Relaxed structures: Ir2In5

Films of Ir2In5 with (001) faces were cut to different thicknesses. Each has the bulk's composition, and bare surfaces. The in-plane lattice was held at the bulk's, and all atoms relaxed.

The (001) surface of Ir2In5 (C2/c), 3.8 Å film, relaxed in r2SCAN:
7
Lattice="5.271 0 0 -2.6355 7.1428 0 0 0 15.6735" pbc="T T F"
In 1.28 1.248 5.415
In -0.038 4.82 7.294
In 3.916 1.248 7.837
Ir 1.28 2.53 7.837
Ir -1.355 7.109 7.837
In 2.598 4.82 8.38
In 1.28 1.248 10.259

The (001) surface of Ir2In5 (C2/c), 3.8 Å film, relaxed in PBEsol:
7
Lattice="5.2453 0 0 -2.6226 7.106 0 0 0 15.6735" pbc="T T F"
In 1.274 1.242 5.422
In -0.038 4.795 7.291
In 3.896 1.242 7.837
Ir 1.274 2.52 7.837
Ir -1.349 7.07 7.837
In 2.585 4.795 8.383
In 1.274 1.242 10.251

The (001) surface of Ir2In5 (C2/c), 7.6 Å film, relaxed in r2SCAN:
14
Lattice="5.271 0 0 -2.6355 7.1428 0 0 0 19.4767" pbc="T T F"
In 2.922 3.034 6.439
In 0.173 1.173 7.045
In -0.386 5.124 7.157
Ir 2.794 0.61 7.72
Ir 1.206 3.25 8.595
In 2.058 5.85 8.608
In 3.865 2.619 9.435
In 1.406 0.71 10.042
Ir 4.065 0.079 10.882
In 0.577 4.622 10.869
Ir 2.477 2.719 11.757
In 3.021 5.348 12.32
In -0.173 2.156 12.432
In 2.349 0.296 13.038

The (001) surface of Ir2In5 (C2/c), 7.6 Å film, relaxed in PBEsol:
14
Lattice="5.2453 0 0 -2.6226 7.106 0 0 0 19.4767" pbc="T T F"
In 2.932 2.987 6.464
In 0.201 1.146 7.073
In -0.351 5.067 7.197
Ir 2.813 0.574 7.771
Ir 1.236 3.201 8.637
In 2.117 5.782 8.628
In 3.871 2.612 9.424
In 1.374 0.7 10.052
Ir 4.009 0.111 10.84
In 0.506 4.635 10.849
Ir 2.432 2.738 11.705
In 2.973 5.351 12.28
In -0.201 2.166 12.403
In 2.313 0.325 13.013

The (001) surface of Ir2In5 (C2/c), 11.4 Å film, relaxed in r2SCAN:
21
Lattice="5.271 0 0 -2.6355 7.1428 0 0 0 23.2799" pbc="T T F"
In 1.181 6.879 6.124
In 1.005 1.942 6.729
Ir -1.438 6.576 6.68
In -0.406 4.292 7.219
In 2.355 5.327 8.546
In 1.972 0.336 9.209
Ir 1.011 3.083 9.188
In 3.649 2.772 9.911
Ir 4.631 0.232 10.275
In 0.614 5.175 11.003
In 0.895 2.081 11.64
In -2.021 6.129 12.277
Ir -0.64 3.929 13.005
In 3.649 1.389 13.369
Ir 1.011 1.078 14.092
In 1.972 3.826 14.071
In -0.28 5.977 14.734
In 2.23 7.012 16.061
In 1.005 2.219 16.551
Ir 1.197 4.728 16.6
In -1.455 4.425 17.156

The (001) surface of Ir2In5 (C2/c), 11.4 Å film, relaxed in PBEsol:
21
Lattice="5.2453 0 0 -2.6226 7.106 0 0 0 23.2799" pbc="T T F"
In 1.162 6.899 6.201
Ir -1.446 6.599 6.734
In 1.012 2.002 6.76
In -0.421 4.32 7.309
In 2.341 5.352 8.6
In 1.979 0.392 9.226
Ir 1.014 3.098 9.222
In 3.643 2.867 10.075
Ir 4.588 0.295 10.324
In 0.59 5.185 11.015
In 0.975 2.07 11.64
In -2.033 6.061 12.265
Ir -0.657 3.845 12.956
In 3.643 1.273 13.205
Ir 1.014 1.042 14.058
In 1.979 3.747 14.054
In -0.282 5.894 14.68
In 2.202 6.926 15.971
In 1.012 2.138 16.52
Ir 1.176 4.647 16.546
In -1.461 4.346 17.079
